Computed properties of In2Al4AsP3Sb2 (C2)

In2Al4AsP3Sb2 was modelled from InAl2P2Sb (Imm2; itself made from AlP by substitution) by replacing 25% of the P by As in an ordered pattern.

How was it computed?
The geometry is from HSE06 (our DFT code, 420 eV cutoff) under symmetry constraints. Values from r2SCAN (our DFT code) and the machine-learned potential PET-MAD-S 1.6 follow a separate relaxation.

Computing times, on virtual CPUs of a shared AMD EPYC server
Method | k-points | One run
HSE06 (our DFT code) | 3×3×3 | 96 s on 2 CPUs
r2SCAN (our DFT code) | 4×4×4 | 1.9 min on 1 CPU
TPSS (VASP) | 4×4×4 | not given
PET-MAD-S 1.6 | n/a | under 1 s on 1 CPU
One run is the wall time to compute the 12-atom cell from scratch, at fixed geometry with those k-points, plus any analysis of its bands, orbitals and charges, which differs between methods. Semilocal runs correct the energies, forces and stresses of HSE06 (our DFT code) for a coarse k-mesh, and a single run's time leaves them out.

Spin-orbit coupling is left out of the properties listed below, though the crystal holds Sb. The formation energy's elemental references include orthorhombic P. The HSE06 k-mesh is coarse, which can put its gap about 0.05 eV off.

What does the calculation predict?
Property | Method and value
Band gap (eV) | HSE06 gives 1.18, r2SCAN gives 0.90
Formation energy (eV/atom) | HSE06 gives −0.424, r2SCAN gives −0.435, PET-MAD-S 1.6 gives −0.428
Volume per atom (Å³) | HSE06 gives 25.21, r2SCAN gives 25.27, PET-MAD-S 1.6 gives 25.27
Bulk modulus (GPa) | PET-MAD-S 1.6 gives 63

In HSE06 the gap is nearly direct in this ordered cell. Local-orbital PBEsol in the program GPAW disagrees on the band gap, giving 0.50 eV. PBEsol in our DFT code disagrees on the band gap, giving 0.50 eV.

What is known of its stability?
At 0 K, HSE06 finds no imaginary vibration at the zone centre.

Where are the atoms?
The crystal is monoclinic, C2 (No. 5), with a = 5.862 Å, b = 17.605 Å, c = 5.862 Å, β = 90.4°. Its sites are Al 4c (0.245, 0.2445, 0.245), 4c (0.250, 0.0993, 0.747); As 2b (0, 0.8188, 1/2); P 2a (0, 0.3182, 0), 2b (0, 0.1730, 1/2), 2a (0, 0.6721, 0); In 4c (0.255, 0.9060, 0.244); Sb 2b (0, 0.5086, 1/2), 2a (0, 0.0098, 0).